Relaxed structures: ThReB4

Biaxial strain was applied to ThReB4 in the (001) plane. Positive strain is tensile. Indices refer to the conventional cell of the ordered crystal (Cmmm). The atoms and the rest of the lattice relaxed, so that the only stress is the imposed one.

ThReB4 (Cmmm), -1% biaxial strain in the (001) plane, relaxed in r2SCAN:
{"group": "Cmmm", "cell": {"a": 7.404, "b": 9.477, "c": 3.76}, "sites": [["B", "4h", 0.1293, 0.5, 0.5], ["B", "4j", 0, 0.0892, 0.5], ["B", "8q", 0.2192, 0.1553, 0.5], ["Re", "4g", 0.1819, 0, 0], ["Th", "4i", 0, 0.3013, 0]]}

ThReB4 (Cmmm), -1% biaxial strain in the (001) plane, relaxed in PBEsol:
{"group": "Cmmm", "cell": {"a": 7.364, "b": 9.435, "c": 3.718}, "sites": [["B", "4h", 0.1281, 0.5, 0.5], ["B", "4j", 0, 0.0896, 0.5], ["B", "8q", 0.2202, 0.1555, 0.5], ["Re", "4g", 0.1811, 0, 0], ["Th", "4i", 0, 0.3012, 0]]}

ThReB4 (Cmmm), +1% biaxial strain in the (001) plane, relaxed in r2SCAN:
{"group": "Cmmm", "cell": {"a": 7.554, "b": 9.669, "c": 3.716}, "sites": [["B", "4h", 0.1319, 0.5, 0.5], ["B", "4j", 0, 0.0887, 0.5], ["B", "8q", 0.218, 0.1545, 0.5], ["Re", "4g", 0.1816, 0, 0], ["Th", "4i", 0, 0.3019, 0]]}

ThReB4 (Cmmm), +1% biaxial strain in the (001) plane, relaxed in PBEsol:
{"group": "Cmmm", "cell": {"a": 7.513, "b": 9.626, "c": 3.672}, "sites": [["B", "4h", 0.13, 0.5, 0.5], ["B", "4j", 0, 0.0891, 0.5], ["B", "8q", 0.2191, 0.1549, 0.5], ["Re", "4g", 0.1806, 0, 0], ["Th", "4i", 0, 0.3017, 0]]}

ThReB4 (Cmmm), +2% biaxial strain in the (001) plane, relaxed in r2SCAN:
{"group": "Cmmm", "cell": {"a": 7.629, "b": 9.765, "c": 3.695}, "sites": [["B", "4h", 0.1336, 0.5, 0.5], ["B", "4j", 0, 0.0885, 0.5], ["B", "8q", 0.2173, 0.154, 0.5], ["Re", "4g", 0.1814, 0, 0], ["Th", "4i", 0, 0.3022, 0]]}

ThReB4 (Cmmm), +2% biaxial strain in the (001) plane, relaxed in PBEsol:
{"group": "Cmmm", "cell": {"a": 7.587, "b": 9.721, "c": 3.649}, "sites": [["B", "4h", 0.1312, 0.5, 0.5], ["B", "4j", 0, 0.0889, 0.5], ["B", "8q", 0.2186, 0.1545, 0.5], ["Re", "4g", 0.1803, 0, 0], ["Th", "4i", 0, 0.3019, 0]]}

ThReB4 (Cmmm), +2% biaxial strain in the (001) plane, other dimensions held, relaxed in r2SCAN:
{"group": "Cmmm", "cell": {"a": 7.629, "b": 9.765, "c": 3.738}, "sites": [["B", "4h", 0.1337, 0.5, 0.5], ["B", "4j", 0, 0.0885, 0.5], ["B", "8q", 0.2173, 0.154, 0.5], ["Re", "4g", 0.1817, 0, 0], ["Th", "4i", 0, 0.3021, 0]]}

ThReB4 (Cmmm), +2% biaxial strain in the (001) plane, other dimensions held, relaxed in PBEsol:
{"group": "Cmmm", "cell": {"a": 7.587, "b": 9.721, "c": 3.696}, "sites": [["B", "4h", 0.1314, 0.5, 0.5], ["B", "4j", 0, 0.0888, 0.5], ["B", "8q", 0.2185, 0.1545, 0.5], ["Re", "4g", 0.1806, 0, 0], ["Th", "4i", 0, 0.3018, 0]]}
